Relaxed structures: Rb2FeSe2O6

One point defect at a time was put into Rb2FeSe2O6: Se vacancy; Fe-on-Se antisite; O interstitial. The perfect cell has 44 atoms. Its lattice was held, and the atoms relaxed.

Rb2FeSe2O6 (R-3m), spin-polarized, relaxed in r2SCAN:
{"group": "R-3m", "cell": {"a": 5.626, "c": 19.3}, "sites": [["Fe", "3b", 0, 0, 0.5], ["O", "18h", 0.0151, 0.5076, 0.7635], ["Rb", "6c", 0, 0, 0.3062], ["Se", "6c", 0, 0, 0.1339]]}

A neutral Se vacancy in Rb2FeSe2O6 (R-3m), 44-atom cell, spin-polarized, relaxed in r2SCAN:
{"group": "R3m", "cell": {"a": 11.251, "c": 19.3}, "sites": [["Fe", "3a", 0, 0, 0.4979], ["Fe", "9b", 0.0061, 0.5031, 0.5036], ["O", "9b", 0.0843, 0.1687, 0.4311], ["O", "9b", 0.0946, 0.1891, 0.8927], ["O", "9b", 0.1599, 0.0799, 0.0988], ["O", "9b", 0.173, 0.0865, 0.5618], ["O", "18c", 0.0105, 0.2543, 0.2336], ["O", "18c", 0.0804, 0.403, 0.4299], ["Rb", "3a", 0, 0, 0.3067], ["Rb", "3a", 0, 0, 0.7845], ["Rb", "9b", 0.0148, 0.5074, 0.6881], ["Rb", "9b", 0.0208, 0.5104, 0.3054], ["Se", "3a", 0, 0, 0.1353], ["Se", "9b", 0.0022, 0.5011, 0.8602], ["Se", "9b", 0.0042, 0.5021, 0.1348]]}

A neutral Se vacancy in Rb2FeSe2O6 (R-3m), 44-atom cell, spin-polarized, relaxed in PBEsol:
{"group": "R3m", "cell": {"a": 11.188, "c": 19.176}, "sites": [["Fe", "3a", 0, 0, 0.4971], ["Fe", "9b", 0.0009, 0.5004, 0.502], ["O", "9b", 0.0844, 0.1688, 0.4302], ["O", "9b", 0.0967, 0.1934, 0.8862], ["O", "9b", 0.1617, 0.0808, 0.102], ["O", "9b", 0.173, 0.0865, 0.5636], ["O", "18c", 0.0073, 0.2506, 0.2341], ["O", "18c", 0.0798, 0.4049, 0.4302], ["Rb", "3a", 0, 0, 0.3089], ["Rb", "3a", 0, 0, 0.7806], ["Rb", "9b", 0.0157, 0.5079, 0.6874], ["Rb", "9b", 0.0375, 0.5188, 0.3066], ["Se", "3a", 0, 0, 0.1401], ["Se", "9b", 0.0028, 0.5014, 0.8603], ["Se", "9b", 0.0039, 0.5019, 0.1357]]}

A neutral Fe-on-Se antisite in Rb2FeSe2O6 (R-3m), 44-atom cell, spin-polarized, relaxed in r2SCAN:
{"group": "R3m", "cell": {"a": 11.251, "c": 19.3}, "sites": [["Fe", "3a", 0, 0, 0.5013], ["Fe", "3a", 0, 0, 0.8934], ["Fe", "9b", 0.0055, 0.5028, 0.5012], ["O", "9b", 0.0869, 0.1738, 0.4323], ["O", "9b", 0.0941, 0.1882, 0.8996], ["O", "9b", 0.1596, 0.0798, 0.0993], ["O", "9b", 0.1732, 0.0866, 0.5689], ["O", "18c", 0.0095, 0.253, 0.2343], ["O", "18c", 0.0854, 0.4109, 0.428], ["Rb", "3a", 0, 0, 0.3071], ["Rb", "3a", 0, 0, 0.7044], ["Rb", "9b", 0.1667, 0.3334, 0.0255], ["Rb", "9b", 0.167, 0.334, 0.637], ["Se", "3a", 0, 0, 0.1363], ["Se", "9b", 0.1674, 0.3347, 0.1971], ["Se", "9b", 0.168, 0.3361, 0.4669]]}

A neutral Fe-on-Se antisite in Rb2FeSe2O6 (R-3m), 44-atom cell, spin-polarized, relaxed in PBEsol:
{"group": "R3m", "cell": {"a": 11.188, "c": 19.176}, "sites": [["Fe", "3a", 0, 0, 0.5012], ["Fe", "3a", 0, 0, 0.8968], ["Fe", "9b", 0.0024, 0.5012, 0.5007], ["O", "9b", 0.0853, 0.1705, 0.4323], ["O", "9b", 0.087, 0.174, 0.8928], ["O", "9b", 0.1613, 0.0807, 0.0969], ["O", "9b", 0.1723, 0.0862, 0.57], ["O", "18c", 0.0062, 0.2527, 0.2358], ["O", "18c", 0.0826, 0.4089, 0.4276], ["Rb", "3a", 0, 0, 0.3071], ["Rb", "3a", 0, 0, 0.7152], ["Rb", "9b", 0.0049, 0.5025, 0.6927], ["Rb", "9b", 0.0091, 0.5046, 0.3046], ["Se", "3a", 0, 0, 0.1345], ["Se", "9b", 0.1669, 0.3337, 0.1978], ["Se", "9b", 0.1674, 0.3349, 0.4672]]}

A neutral O interstitial in Rb2FeSe2O6 (R-3m), 44-atom cell, spin-polarized, relaxed in r2SCAN:
45
Lattice="0 6.4959 6.4334 -5.6256 3.248 -6.4334 -5.6256 -3.248 6.4334" pbc="T T T"
O -4.296 2.405 -4.728
O -5.575 4.779 -4.724
O -6.966 2.489 -4.606
Se -5.573 3.25 -3.965
Rb -5.575 3.213 -0.665
Rb -2.813 1.69 0.393
Rb -5.506 6.435 0.353
Rb -8.438 1.655 0.597
O -9.785 4.171 1.625
O -7.092 4.171 1.625
O -6.955 -0.843 1.706
O -5.676 1.531 1.709
O -4.285 -0.759 1.827
O -8.438 6.489 1.751
O -4.159 4.052 1.874
O -1.467 4.052 1.874
O -2.813 6.387 1.871
Se -8.438 4.895 2.388
Se -5.678 0.002 2.469
Se -2.813 4.839 2.58
Fe -5.631 3.272 3.049
Se -2.813 1.582 3.73
Se -5.656 6.469 3.685
O -9.847 2.8 4.249
O -7.03 2.8 4.249
O -8.438 -0.41 4.313
Se -8.438 1.718 4.268
O -4.156 2.365 4.431
O -1.47 2.365 4.431
O -5.591 4.957 4.441
O -4.315 7.235 4.382
O -6.987 7.268 4.422
O -2.813 0.035 4.469
Rb -8.438 4.935 5.728
Rb -5.676 -0.035 5.768
O -8.438 1.557 5.915
Rb -2.813 4.864 5.865
Rb -5.745 3.187 6.787
Fe -5.62 0.024 9.483
Fe -8.438 4.833 9.519
Fe -2.813 4.872 9.565
Se -5.595 3.221 10.119
O -6.936 3.987 10.815
O -5.661 1.709 10.874
O -4.264 4.02 10.856

A neutral O interstitial in Rb2FeSe2O6 (R-3m), 44-atom cell, spin-polarized, relaxed in PBEsol:
45
Lattice="0 6.4596 6.3921 -5.5942 3.2298 -6.3921 -5.5942 -3.2298 6.3921" pbc="T T T"
O -6.962 2.51 -4.581
O -5.492 4.774 -4.644
Se -5.522 3.204 -3.927
Rb -5.596 3.204 -0.645
Rb -2.797 1.723 0.335
Rb -5.526 6.434 0.374
Rb -8.391 1.631 0.641
O -4.281 8.806 1.646
O -5.696 1.544 1.748
O -9.74 4.139 1.651
O -7.042 4.139 1.651
O -4.226 -0.72 1.811
O -2.797 6.367 1.797
O -8.391 6.481 1.756
O -4.152 4.025 1.855
O -1.442 4.025 1.855
Se -8.391 4.882 2.416
Se -5.667 -0.026 2.465
Se -2.797 4.81 2.56
Fe -5.609 3.249 3.06
Se -2.797 1.581 3.688
Se -5.606 6.452 3.661
O -8.391 -0.461 3.995
Se -8.391 1.745 4.207
O -9.776 2.827 4.328
O -7.007 2.827 4.328
O -2.797 0.029 4.447
O -4.146 2.368 4.406
O -1.449 2.368 4.406
O -5.546 4.925 4.415
O -4.225 7.18 4.358
O -6.94 7.257 4.418
Rb -5.592 -0.026 5.747
Rb -8.391 4.978 5.698
O -8.391 1.257 5.801
Rb -2.797 4.875 5.819
Rb -5.662 3.204 6.766
O -6.907 5.576 8.038
Fe -8.391 4.699 9.381
Fe -5.579 0.019 9.452
Fe -2.797 4.87 9.509
Se -5.583 3.222 10.053
O -5.642 1.695 10.808
O -6.963 3.95 10.751
O -4.249 4.027 10.81
